Relaxed structures: ScZrN2

Films of ScZrN2 with (11-20) faces were cut to different thicknesses. Each has the bulk's composition, and bare surfaces. Indices refer to the conventional cell of the ordered crystal (R-3m). On the cubic axes of the simpler crystal in which Sc and Zr aren't told apart, (11-20) is of the type {110}. The in-plane lattice was held at the bulk's, and all atoms relaxed.

The (11-20) surface of ScZrN2 (R-3m), 4.8 Å film, relaxed in r2SCAN:
12
Lattice="5.5638 0.0003 0 -1.8532 5.2433 0 0 0 16.1876" pbc="T T F"
Zr 2.782 0 6.579
N 0.981 1.284 6.581
Sc -0.927 2.622 6.602
N 2.73 3.96 6.581
Sc 0 0 8.094
N 3.718 1.326 8.094
Zr 1.855 2.622 8.094
N -0.007 3.918 8.094
Zr 2.782 0 9.609
N 0.981 1.284 9.606
Sc -0.927 2.622 9.585
N 2.73 3.96 9.606

The (11-20) surface of ScZrN2 (R-3m), 4.8 Å film, relaxed in PBEsol:
12
Lattice="5.5228 0 0 -1.8398 5.2056 0 0 0 16.1876" pbc="T T F"
Zr 2.761 0 6.595
N 0.969 1.276 6.575
Sc -0.92 2.603 6.619
N 2.714 3.929 6.575
Sc 0 0 8.094
N 3.689 1.308 8.094
Zr 1.841 2.603 8.094
N -0.006 3.897 8.094
Zr 2.761 0 9.593
N 0.969 1.276 9.613
Sc -0.92 2.603 9.569
N 2.714 3.929 9.613

The (11-20) surface of ScZrN2 (R-3m), 6.4 Å film, relaxed in r2SCAN:
16
Lattice="5.5638 0.0003 0 -1.8532 5.2433 0 0 0 17.7814" pbc="T T F"
Zr 2.782 0 6.631
N 0.961 1.289 6.59
Sc -0.927 2.622 6.623
N 2.75 3.955 6.59
Sc 0 0 8
N 3.714 1.306 7.999
Zr 1.855 2.622 7.978
N -0.004 3.938 7.999
Zr 2.782 0 9.804
N 0.923 1.316 9.783
Sc -0.927 2.622 9.781
N 2.788 3.927 9.783
Sc 0 0 11.158
N 3.676 1.333 11.191
Zr 1.855 2.622 11.151
N 0.034 3.91 11.191

The (11-20) surface of ScZrN2 (R-3m), 6.4 Å film, relaxed in PBEsol:
16
Lattice="5.5228 0 0 -1.8398 5.2056 0 0 0 17.7814" pbc="T T F"
N 0.952 1.278 6.591
Sc -0.92 2.603 6.641
N 2.731 3.927 6.591
Zr 2.761 0 6.651
Sc 0 0 8.016
N 3.689 1.296 8.016
Zr 1.841 2.603 7.994
N -0.006 3.91 8.016
Zr 2.761 0 9.788
N 0.913 1.307 9.766
Sc -0.92 2.603 9.765
N 2.77 3.899 9.766
Sc 0 0 11.14
Zr 1.841 2.603 11.13
N 3.65 1.325 11.191
N 0.033 3.881 11.191

The (11-20) surface of ScZrN2 (R-3m), 8.0 Å film, relaxed in r2SCAN:
20
Lattice="5.5638 0.0003 0 -1.8532 5.2433 0 0 0 19.3752" pbc="T T F"
Zr 2.782 0 6.621
N 0.972 1.287 6.59
Sc -0.927 2.622 6.618
N 2.738 3.956 6.59
Sc 0 0 8.041
N 3.719 1.321 8.017
Zr 1.855 2.622 8.018
N -0.009 3.923 8.017
Zr 2.782 0 9.688
N 0.929 1.314 9.688
Sc -0.927 2.622 9.688
N 2.782 3.93 9.688
Sc 0 0 11.335
N 3.719 1.321 11.358
Zr 1.855 2.622 11.358
N -0.009 3.923 11.358
Zr 2.782 0 12.755
N 0.972 1.287 12.786
Sc -0.927 2.622 12.757
N 2.738 3.956 12.786

The (11-20) surface of ScZrN2 (R-3m), 8.0 Å film, relaxed in PBEsol:
20
Lattice="5.5228 0 0 -1.8398 5.2056 0 0 0 19.3752" pbc="T T F"
Zr 2.761 0 6.642
N 0.963 1.278 6.599
Sc -0.92 2.603 6.641
N 2.72 3.928 6.599
N 3.693 1.308 8.033
Zr 1.841 2.603 8.038
N -0.01 3.897 8.033
Sc 0 0 8.058
Zr 2.761 0 9.688
N 0.919 1.303 9.688
Sc -0.92 2.603 9.688
N 2.764 3.902 9.688
Sc 0 0 11.317
N 3.693 1.308 11.342
Zr 1.841 2.603 11.337
N -0.01 3.897 11.342
Zr 2.761 0 12.733
Sc -0.92 2.603 12.734
N 0.963 1.278 12.776
N 2.72 3.928 12.776

The (11-20) surface of ScZrN2 (R-3m), 9.6 Å film, relaxed in r2SCAN:
24
Lattice="5.5638 0.0003 0 -1.8532 5.2433 0 0 0 20.9691" pbc="T T F"
Zr 2.782 0 6.557
N 0.972 1.287 6.585
Sc -0.927 2.622 6.612
N 2.739 3.956 6.585
Sc 0 0 8.016
N 3.716 1.325 8.035
Zr 1.855 2.622 7.993
N -0.006 3.919 8.035
Zr 2.782 0 9.667
N 0.935 1.304 9.692
Sc -0.927 2.622 9.706
N 2.776 3.939 9.692
Sc 0 0 11.263
N 3.703 1.318 11.277
Zr 1.855 2.622 11.302
N 0.008 3.926 11.277
N 0.921 1.297 12.934
N 2.79 3.946 12.934
Zr 2.782 0 12.976
Sc -0.927 2.622 12.953
Sc 0 0 14.357
N 3.665 1.335 14.384
Zr 1.855 2.622 14.412
N 0.045 3.909 14.384

The (11-20) surface of ScZrN2 (R-3m), 9.6 Å film, relaxed in PBEsol:
24
Lattice="5.5228 0 0 -1.8398 5.2056 0 0 0 20.9691" pbc="T T F"
Zr 2.761 0 6.599
N 0.963 1.277 6.598
Sc -0.92 2.603 6.631
N 2.72 3.928 6.598
Sc 0 0 8.043
N 3.688 1.309 8.047
Zr 1.841 2.603 8.024
N -0.005 3.897 8.047
Zr 2.761 0 9.686
N 0.922 1.295 9.694
Sc -0.92 2.603 9.708
N 2.761 3.91 9.694
Sc 0 0 11.261
N 3.681 1.307 11.275
Zr 1.841 2.603 11.283
N 0.002 3.898 11.275
Zr 2.761 0 12.946
N 0.915 1.294 12.922
Sc -0.92 2.603 12.926
N 2.768 3.912 12.922
Sc 0 0 14.338
N 3.64 1.326 14.371
Zr 1.841 2.603 14.37
N 0.043 3.88 14.371
